Relaxed structures: CsNa2TaSe3S

In CsNa2TaSe3S, every S atom was replaced by O or Te. Each began in the structure of CsNa2TaSe3S, and the atoms and the lattice relaxed within its symmetry.

CsNa2TaSe3S (Cm), relaxed in HSE06 (VASP):
{"group": "Cm", "cell": {"a": 9.293, "b": 10.759, "c": 6.898, "beta": 130.41}, "sites": [["Cs", "2a", 0.0087, 0, 0.0159], ["Na", "4b", 0.4887, 0.2436, 0.5016], ["S", "2a", 0.4767, 0, 0.6435], ["Se", "2a", 0.3297, 0.5, 0.3674], ["Se", "4b", 0.3528, 0.1833, 0.9892], ["Ta", "2a", 0.0018, 0.5, 0.9917]]}

CsNa2TaSe3S (Cm), relaxed in WC (SIESTA) (doubtful: it relaxed to a cell whose proportions differ from the given one's by over 8%):
{"group": "Cm", "cell": {"a": 8.858, "b": 10.985, "c": 6.183, "beta": 127.18}, "sites": [["Cs", "2a", 0.0374, 0, 0.0676], ["Na", "4b", 0.4492, 0.2456, 0.5138], ["S", "2a", 0.0283, 0.5, 0.635], ["Se", "2a", 0.3281, 0.5, 0.3895], ["Se", "4b", 0.3497, 0.1858, 0.9499], ["Ta", "2a", 0.0084, 0.5, 0.9805]]}

CsNa2TaSe3O (Cm), relaxed in PBEsol (VASP):
{"group": "Cm", "cell": {"a": 9.191, "b": 10.284, "c": 5.972, "beta": 126.46}, "sites": [["Cs", "2a", 0.0655, 0, 0.1029], ["Na", "4b", 0.4763, 0.2178, 0.5169], ["O", "2a", 0.4876, 0, 0.6526], ["Se", "2a", 0.311, 0.5, 0.3752], ["Se", "4b", 0.3414, 0.1949, 0.9352], ["Ta", "2a", 0.0005, 0.5, 0.965]]}

CsNa2TaSe3O (Cm), relaxed in r2SCAN (VASP):
{"group": "Cm", "cell": {"a": 9.32, "b": 10.367, "c": 5.973, "beta": 126.58}, "sites": [["Cs", "2a", 0.0691, 0, 0.114], ["Na", "4b", 0.4776, 0.2168, 0.5179], ["O", "2a", 0.4888, 0, 0.6533], ["Se", "2a", 0.306, 0.5, 0.3754], ["Se", "4b", 0.3406, 0.1935, 0.929], ["Ta", "2a", 0.4997, 0, 0.9635]]}

CsNa2TaTeSe3 (Cm), relaxed in PBEsol (VASP):
{"group": "Cm", "cell": {"a": 9.026, "b": 10.166, "c": 7.143, "beta": 127.3}, "sites": [["Cs", "2a", 0.4939, 0.5, 0.9694], ["Na", "4b", 0.4325, 0.2284, 0.5055], ["Se", "2a", 0.0464, 0.5, 0.3617], ["Se", "4b", 0.1884, 0.3116, 0.0158], ["Ta", "2a", 0.0297, 0.5, 0.014], ["Te", "2a", 0.1882, 0, 0.6122]]}

CsNa2TaTeSe3 (Cm), relaxed in r2SCAN (VASP):
{"group": "Cm", "cell": {"a": 9.319, "b": 10.416, "c": 7.198, "beta": 127.95}, "sites": [["Cs", "2a", 0.0134, 0, 0.032], ["Na", "4b", 0.0445, 0.2679, 0.495], ["Se", "2a", 0.4609, 0, 0.641], ["Se", "4b", 0.3239, 0.1857, 0.9834], ["Ta", "2a", 0.4759, 0, 0.9857], ["Te", "2a", 0.3129, 0.5, 0.3844]]}

CsNa2TaTeSe3 (Cm), relaxed in WC (SIESTA):
{"group": "Cm", "cell": {"a": 8.908, "b": 10.105, "c": 7.165, "beta": 127.32}, "sites": [["Cs", "2a", 0.4977, 0.5, 0.9696], ["Na", "4b", 0.4221, 0.2285, 0.5054], ["Se", "2a", 0.0508, 0.5, 0.3628], ["Se", "4b", 0.1941, 0.3108, 0.0158], ["Ta", "2a", 0.0325, 0.5, 0.0147], ["Te", "2a", 0.1866, 0, 0.6104]]}
